Relaxed structures: RuCo2Ni3Al6

One point defect at a time was put into RuCo2Ni3Al6: Al vacancy (site 2 of 3); Al vacancy (site 3 of 3). The perfect cell has 24 atoms. Its lattice was held, and the atoms relaxed.

RuCo2Ni3Al6 (I4mm), spin-polarized, relaxed in r2SCAN:
{"group": "I4mm", "cell": {"a": 4.045, "c": 17.566}, "sites": [["Al", "4b", 0, 0.5, 0], ["Al", "4b", 0, 0.5, 0.1638], ["Al", "4b", 0, 0.5, 0.3361], ["Co", "2a", 0, 0, 0.4187], ["Co", "2a", 0, 0, 0.5828], ["Ni", "2a", 0, 0, 0.0812], ["Ni", "2a", 0, 0, 0.2512], ["Ni", "2a", 0, 0, 0.9163], ["Ru", "2a", 0, 0, 0.7498]]}

RuCo2Ni3Al6 (I4mm), spin-polarized, relaxed in PBEsol:
{"group": "I4mm", "cell": {"a": 4.042, "c": 17.397}, "sites": [["Al", "4b", 0, 0.5, 0.1633], ["Al", "4b", 0, 0.5, 0.3366], ["Al", "4b", 0, 0.5, 0.4999], ["Co", "2a", 0, 0, 0.421], ["Co", "2a", 0, 0, 0.5817], ["Ni", "2a", 0, 0, 0.0805], ["Ni", "2a", 0, 0, 0.2523], ["Ni", "2a", 0, 0, 0.9158], ["Ru", "2a", 0, 0, 0.7491]]}

A neutral Al vacancy (site 2 of 3) in RuCo2Ni3Al6 (I4mm), 24-atom cell, spin-polarized, relaxed in r2SCAN:
23
Lattice="-4.0452 4.0452 0 -4.0452 -4.0452 0 2.0226 2.0226 8.7832" pbc="T T T"
Al -4.045 -2.023 0.023
Al -6.068 0 0.021
Al -4.045 2.023 0.017
Al -2.023 0 0.06
Ni -4.062 0.001 1.471
Co -6.068 1.98 1.465
Co -2.022 2.065 1.465
Ni -4.028 4.045 1.471
Al -4.045 -2.023 2.88
Al -2.023 0 2.899
Al -4.045 2.023 2.877
Ni -6.067 2.006 4.348
Ni -2.023 2.039 4.348
Ru -4.112 0.001 4.359
Ru -3.978 4.044 4.359
Al -2.023 0 5.812
Al -4.045 2.023 5.889
Al 0 2.023 5.881
Al -2.023 4.045 5.91
Co -4.035 -0.006 7.34
Co -0.011 0.006 7.34
Ni -2.03 -2.01 7.365
Ni -2.015 2.01 7.365

A neutral Al vacancy (site 2 of 3) in RuCo2Ni3Al6 (I4mm), 24-atom cell, spin-polarized, relaxed in PBEsol:
23
Lattice="-4.0421 4.0421 0 -4.0421 -4.0421 0 2.0211 2.0211 8.6987" pbc="T T T"
Al -4.042 -2.021 0.019
Al -6.063 0 0.02
Al -4.042 2.021 0.009
Al -2.021 0 0.056
Co -6.062 1.987 1.42
Co -2.022 2.055 1.42
Ni -4.07 0.001 1.467
Ni -4.014 4.041 1.467
Al -4.042 2.021 2.848
Al -4.042 -2.021 2.851
Al -2.021 0 2.871
Ru -4.113 0.003 4.33
Ni -6.062 2.001 4.292
Ni -2.022 2.041 4.292
Ru -3.971 4.039 4.33
Al -2.021 0 5.761
Al -4.042 2.021 5.841
Al 0 2.021 5.831
Al -2.021 4.042 5.864
Ni -2.028 -2.006 7.296
Co -4.031 -0.006 7.281
Co -0.011 0.006 7.281
Ni -2.014 2.006 7.296

A neutral Al vacancy (site 3 of 3) in RuCo2Ni3Al6 (I4mm), 24-atom cell, spin-polarized, relaxed in r2SCAN:
23
Lattice="-4.0452 4.0452 0 -4.0452 -4.0452 0 2.0226 2.0226 8.7832" pbc="T T T"
Co -2.029 -2.012 1.427
Co -2.016 2.012 1.427
Ni -4.038 -0.004 1.456
Ni -0.007 0.004 1.456
Al -4.045 -2.023 2.902
Al -6.068 0 2.883
Al -4.045 2.023 2.896
Al -2.023 0 2.965
Ru -4.093 0.001 4.42
Ni -6.067 2.003 4.405
Ni -2.023 2.042 4.405
Ru -3.997 4.044 4.42
Al -2.023 0 5.885
Al -4.045 2.023 5.905
Al 0 2.023 5.903
Co -4.058 0 7.328
Ni -6.068 1.995 7.315
Ni -2.022 2.05 7.315
Co -4.032 4.045 7.328
Al -2.023 0 8.729
Al -4.045 2.023 8.765
Al 0 2.023 8.762
Al -2.023 4.045 8.754

A neutral Al vacancy (site 3 of 3) in RuCo2Ni3Al6 (I4mm), 24-atom cell, spin-polarized, relaxed in PBEsol:
23
Lattice="-4.0421 4.0421 0 -4.0421 -4.0421 0 2.0211 2.0211 8.6987" pbc="T T T"
Co -2.027 -2.014 1.39
Co -2.015 2.014 1.39
Ni -4.032 -0.003 1.452
Ni -0.01 0.003 1.452
Al -4.042 -2.021 2.869
Al -6.063 0 2.85
Al -2.021 0 2.932
Al -4.042 2.021 2.863
Ru -4.097 0.001 4.387
Ni -6.063 2.003 4.352
Ni -2.021 2.039 4.352
Ru -3.987 4.041 4.387
Al -2.021 0 5.83
Al 0 2.021 5.849
Al -4.042 2.021 5.851
Ni -6.064 1.978 7.233
Ni -2.021 2.064 7.233
Co -4.05 0.001 7.28
Co -4.034 4.041 7.28
Al -2.021 0 8.647
Al -4.042 2.021 8.687
Al 0 2.021 8.684
Al -2.021 4.042 8.673
